Relaxed structures: Y2O3

A uniaxial stress strained Y2O3 along [1-100]. Positive strain is tensile. The atoms and the rest of the lattice relaxed, so that the only stress is the imposed one.

Y2O3 (P-3m1), -1.2% uniaxial strain along [1-100], relaxed in HSE06 (VASP):
{"group": "C2/m", "cell": {"a": 6.237, "b": 3.677, "c": 5.852, "beta": 90.75}, "sites": [["O", "2a", 0, 0, 0], ["O", "4i", 0.1675, 0.5, 0.3535], ["Y", "4i", 0.1707, 0.5, 0.7503]]}

Y2O3 (P-3m1), -2.4% uniaxial strain along [1-100], relaxed in HSE06 (VASP):
{"group": "C2/m", "cell": {"a": 6.161, "b": 3.71, "c": 5.869, "beta": 91.43}, "sites": [["O", "2a", 0, 0, 0], ["O", "4i", 0.1686, 0.5, 0.3537], ["Y", "4i", 0.1744, 0.5, 0.75]]}

Y2O3 (P-3m1), -2.4% uniaxial strain along [1-100], relaxed in PBEsol (VASP):
{"group": "C2/m", "cell": {"a": 6.148, "b": 3.699, "c": 5.815, "beta": 91.25}, "sites": [["O", "2a", 0, 0, 0], ["O", "4i", 0.1689, 0.5, 0.3541], ["Y", "4i", 0.1735, 0.5, 0.7509]]}

Y2O3 (P-3m1), -2.4% uniaxial strain along [1-100], relaxed in r2SCAN (VASP):
{"group": "C2/m", "cell": {"a": 6.181, "b": 3.719, "c": 5.879, "beta": 91.29}, "sites": [["O", "2a", 0, 0, 0], ["O", "4i", 0.1688, 0.5, 0.3537], ["Y", "4i", 0.1737, 0.5, 0.7507]]}

Y2O3 (P-3m1), -3.6% uniaxial strain along [1-100], relaxed in HSE06 (VASP):
{"group": "C2/m", "cell": {"a": 6.085, "b": 3.742, "c": 5.89, "beta": 92.01}, "sites": [["O", "2a", 0, 0, 0], ["O", "4i", 0.17, 0.5, 0.3541], ["Y", "4i", 0.1777, 0.5, 0.7496]]}

Y2O3 (P-3m1), -3.6% uniaxial strain along [1-100], relaxed in PBEsol (VASP):
{"group": "C2/m", "cell": {"a": 6.073, "b": 3.729, "c": 5.836, "beta": 91.77}, "sites": [["O", "2a", 0, 0, 0], ["O", "4i", 0.1705, 0.5, 0.3545], ["Y", "4i", 0.1764, 0.5, 0.7505]]}

Y2O3 (P-3m1), -3.6% uniaxial strain along [1-100], relaxed in r2SCAN (VASP):
{"group": "C2/m", "cell": {"a": 6.105, "b": 3.75, "c": 5.901, "beta": 91.82}, "sites": [["O", "2a", 0, 0, 0], ["O", "4i", 0.1703, 0.5, 0.3541], ["Y", "4i", 0.1767, 0.5, 0.7503]]}

Y2O3 (P-3m1), -3.6% uniaxial strain along [1-100], other dimensions held, relaxed in HSE06 (VASP):
{"group": "C2/m", "cell": {"a": 6.085, "b": 3.644, "c": 5.84, "beta": 90.0}, "sites": [["O", "2a", 0, 0, 0], ["O", "4i", 0.169, 0.5, 0.3546], ["Y", "4i", 0.1707, 0.5, 0.7519]]}

Y2O3 (P-3m1), -3.6% uniaxial strain along [1-100], other dimensions held, relaxed in PBEsol (VASP):
{"group": "C2/m", "cell": {"a": 6.073, "b": 3.637, "c": 5.783, "beta": 90.0}, "sites": [["O", "2a", 0, 0, 0], ["O", "4i", 0.1692, 0.5, 0.3551], ["Y", "4i", 0.1704, 0.5, 0.7528]]}

Y2O3 (P-3m1), -3.6% uniaxial strain along [1-100], other dimensions held, relaxed in r2SCAN (VASP):
{"group": "C2/m", "cell": {"a": 6.105, "b": 3.656, "c": 5.848, "beta": 90.0}, "sites": [["O", "2a", 0, 0, 0], ["O", "4i", 0.1691, 0.5, 0.3546], ["Y", "4i", 0.1705, 0.5, 0.7525]]}
